Relaxed structures: CaHe2ZrF6

One point defect at a time was put into CaHe2ZrF6: He vacancy; Ca vacancy; Zr vacancy. The perfect cell has 40 atoms. Its lattice was held, and the atoms relaxed.

CaHe2ZrF6 (Fm-3m), relaxed in r2SCAN:
{"group": "Fm-3m", "cell": {"a": 8.539}, "sites": [["Ca", "4a", 0, 0, 0], ["F", "24e", 0, 0, 0.264], ["He", "8c", 0.25, 0.25, 0.25], ["Zr", "4b", 0, 0, 0.5]]}

CaHe2ZrF6 (Fm-3m), relaxed in PBEsol:
{"group": "Fm-3m", "cell": {"a": 8.523}, "sites": [["Ca", "4a", 0, 0, 0], ["F", "24e", 0, 0, 0.2641], ["He", "8c", 0.25, 0.25, 0.25], ["Zr", "4b", 0, 0, 0.5]]}

CaHe2ZrF6 (Fm-3m), relaxed in r2SCAN+D3(BJ)-ATM:
{"group": "Fm-3m", "cell": {"a": 8.522}, "sites": [["Ca", "4a", 0, 0, 0], ["F", "24e", 0, 0, 0.2638], ["He", "8c", 0.25, 0.25, 0.25], ["Zr", "4b", 0, 0, 0.5]]}

A neutral He vacancy in CaHe2ZrF6 (Fm-3m), 40-atom cell, relaxed in r2SCAN:
{"group": "P-43m", "cell": {"a": 8.539}, "sites": [["Ca", "4e", 0.25, 0.25, 0.75], ["F", "12i", 0.014, 0.25, 0.25], ["F", "12i", 0.2501, 0.2501, 0.4861], ["He", "1a", 0, 0, 0], ["He", "3c", 0, 0.5, 0.5], ["He", "3d", 0, 0, 0.5], ["Zr", "4e", 0.2501, 0.2501, 0.2501]]}

A neutral He vacancy in CaHe2ZrF6 (Fm-3m), 40-atom cell, relaxed in PBEsol:
{"group": "P-43m", "cell": {"a": 8.523}, "sites": [["Ca", "4e", 0.2498, 0.2498, 0.7502], ["F", "12i", 0.0143, 0.2502, 0.2502], ["F", "12i", 0.2504, 0.2504, 0.4862], ["He", "1a", 0, 0, 0], ["He", "3c", 0, 0.5, 0.5], ["He", "3d", 0, 0, 0.5], ["Zr", "4e", 0.2503, 0.2503, 0.2503]]}

A neutral He vacancy in CaHe2ZrF6 (Fm-3m), 40-atom cell, relaxed in r2SCAN+D3(BJ)-ATM:
{"group": "P-43m", "cell": {"a": 8.522}, "sites": [["Ca", "4e", 0.2499, 0.2499, 0.7501], ["F", "12i", 0.0139, 0.2501, 0.2501], ["F", "12i", 0.2502, 0.2502, 0.4864], ["He", "1a", 0, 0, 0], ["He", "3c", 0, 0.5, 0.5], ["He", "3d", 0, 0, 0.5], ["Zr", "4e", 0.2501, 0.2501, 0.2501]]}

A neutral Ca vacancy in CaHe2ZrF6 (Fm-3m), 40-atom cell, spin-polarized, relaxed in r2SCAN (doubtful: the cell's symmetry or starting geometry may have kept it from a lower structure):
{"group": "Pm-3m", "cell": {"a": 8.539}, "sites": [["Ca", "3c", 0, 0.5, 0.5], ["F", "6e", 0, 0, 0.2669], ["F", "6f", 0.2639, 0.5, 0.5], ["F", "12h", 0, 0.2363, 0.5], ["He", "8g", 0.2476, 0.2476, 0.2476], ["Zr", "1b", 0.5, 0.5, 0.5], ["Zr", "3d", 0, 0, 0.5]]}

A neutral Ca vacancy in CaHe2ZrF6 (Fm-3m), 40-atom cell, spin-polarized, relaxed in PBEsol (doubtful: the cell's symmetry or starting geometry may have kept it from a lower structure):
{"group": "Pm-3m", "cell": {"a": 8.523}, "sites": [["Ca", "3c", 0, 0.5, 0.5], ["F", "6e", 0, 0, 0.2667], ["F", "6f", 0.264, 0.5, 0.5], ["F", "12h", 0, 0.2366, 0.5], ["He", "8g", 0.2472, 0.2472, 0.2472], ["Zr", "1b", 0.5, 0.5, 0.5], ["Zr", "3d", 0, 0, 0.5]]}

A neutral Ca vacancy in CaHe2ZrF6 (Fm-3m), 40-atom cell, spin-polarized, relaxed in r2SCAN+D3(BJ)-ATM (doubtful: the cell's symmetry or starting geometry may have kept it from a lower structure):
{"group": "Pm-3m", "cell": {"a": 8.522}, "sites": [["Ca", "3c", 0, 0.5, 0.5], ["F", "6e", 0, 0, 0.2663], ["F", "6f", 0.2637, 0.5, 0.5], ["F", "12h", 0, 0.2366, 0.5], ["He", "8g", 0.2479, 0.2479, 0.2479], ["Zr", "1b", 0.5, 0.5, 0.5], ["Zr", "3d", 0, 0, 0.5]]}

A neutral Zr vacancy in CaHe2ZrF6 (Fm-3m), 40-atom cell, spin-polarized, relaxed in r2SCAN (doubtful: the cell's symmetry or starting geometry may have kept it from a lower structure):
{"group": "Pm-3m", "cell": {"a": 8.539}, "sites": [["Ca", "1a", 0, 0, 0], ["Ca", "3c", 0, 0.5, 0.5], ["F", "6e", 0, 0, 0.2642], ["F", "6f", 0.2803, 0.5, 0.5], ["F", "12h", 0, 0.2364, 0.5], ["He", "8g", 0.2532, 0.2532, 0.2532], ["Zr", "3d", 0, 0, 0.5]]}

A neutral Zr vacancy in CaHe2ZrF6 (Fm-3m), 40-atom cell, spin-polarized, relaxed in PBEsol (doubtful: the cell's symmetry or starting geometry may have kept it from a lower structure):
{"group": "Pm-3m", "cell": {"a": 8.523}, "sites": [["Ca", "1a", 0, 0, 0], ["Ca", "3c", 0, 0.5, 0.5], ["F", "6e", 0, 0, 0.2643], ["F", "6f", 0.2785, 0.5, 0.5], ["F", "12h", 0, 0.2363, 0.5], ["He", "8g", 0.2524, 0.2524, 0.2524], ["Zr", "3d", 0, 0, 0.5]]}

A neutral Zr vacancy in CaHe2ZrF6 (Fm-3m), 40-atom cell, spin-polarized, relaxed in r2SCAN+D3(BJ)-ATM (doubtful: the cell's symmetry or starting geometry may have kept it from a lower structure):
{"group": "Pm-3m", "cell": {"a": 8.522}, "sites": [["Ca", "1a", 0, 0, 0], ["Ca", "3c", 0, 0.5, 0.5], ["F", "6e", 0, 0, 0.2639], ["F", "6f", 0.2803, 0.5, 0.5], ["F", "12h", 0, 0.2366, 0.5], ["He", "8g", 0.2524, 0.2524, 0.2524], ["Zr", "3d", 0, 0, 0.5]]}
